Relaxed structures: Ni3AgIn4

The Ag and Ni atoms of Ni3AgIn4 were arranged in different patterns on the sites that they share. All patterns used one cell of 16 atoms with 8 of these sites, and the atoms and the lattice relaxed.

Ni3AgIn4 (Im-3m), relaxed in AM05 (SIESTA):
{"group": "Im-3m", "cell": {"a": 6.378}, "sites": [["Ag", "2a", 0, 0, 0], ["In", "8c", 0.25, 0.25, 0.25], ["Ni", "6b", 0, 0, 0.5]]}

Ni3AgIn4 (P4/mmm), P4/mmm order with 50% unlike pairs, relaxed in r2SCAN (VASP):
{"group": "P4/mmm", "cell": {"a": 4.444, "c": 6.597}, "sites": [["Ag", "1d", 0.5, 0.5, 0.5], ["In", "4i", 0, 0.5, 0.2348], ["Ni", "1a", 0, 0, 0], ["Ni", "1b", 0, 0, 0.5], ["Ni", "1c", 0.5, 0.5, 0]]}

Ni3AgIn4 (P4/mmm), P4/mmm order with 50% unlike pairs, relaxed in PBEsol (VASP):
{"group": "P4/mmm", "cell": {"a": 4.42, "c": 6.547}, "sites": [["Ag", "1d", 0.5, 0.5, 0.5], ["In", "4i", 0, 0.5, 0.2354], ["Ni", "1a", 0, 0, 0], ["Ni", "1b", 0, 0, 0.5], ["Ni", "1c", 0.5, 0.5, 0]]}

Ni3AgIn4 (P4/mmm), P4/mmm order with 50% unlike pairs, relaxed in AM05 (SIESTA):
{"group": "P4/mmm", "cell": {"a": 4.444, "c": 6.553}, "sites": [["Ag", "1d", 0.5, 0.5, 0.5], ["In", "4i", 0, 0.5, 0.235], ["Ni", "1a", 0, 0, 0], ["Ni", "1b", 0, 0, 0.5], ["Ni", "1c", 0.5, 0.5, 0]]}

Ni3AgIn4 (P4/mmm), P4/mmm order with 33% unlike pairs, relaxed in r2SCAN (VASP):
{"group": "P4/mmm", "cell": {"a": 6.433, "c": 3.146}, "sites": [["Ag", "1c", 0.5, 0.5, 0], ["In", "4k", 0.2375, 0.2375, 0.5], ["Ni", "1a", 0, 0, 0], ["Ni", "2f", 0, 0.5, 0]]}

Ni3AgIn4 (P4/mmm), P4/mmm order with 33% unlike pairs, relaxed in PBEsol (VASP):
{"group": "P4/mmm", "cell": {"a": 6.386, "c": 3.133}, "sites": [["Ag", "1c", 0.5, 0.5, 0], ["In", "4k", 0.2379, 0.2379, 0.5], ["Ni", "1a", 0, 0, 0], ["Ni", "2f", 0, 0.5, 0]]}

Ni3AgIn4 (P4/mmm), P4/mmm order with 33% unlike pairs, relaxed in AM05 (SIESTA):
{"group": "P4/mmm", "cell": {"a": 6.421, "c": 3.139}, "sites": [["Ag", "1d", 0.5, 0.5, 0.5], ["In", "4j", 0.2375, 0.2375, 0], ["Ni", "1b", 0, 0, 0.5], ["Ni", "2e", 0, 0.5, 0.5]]}
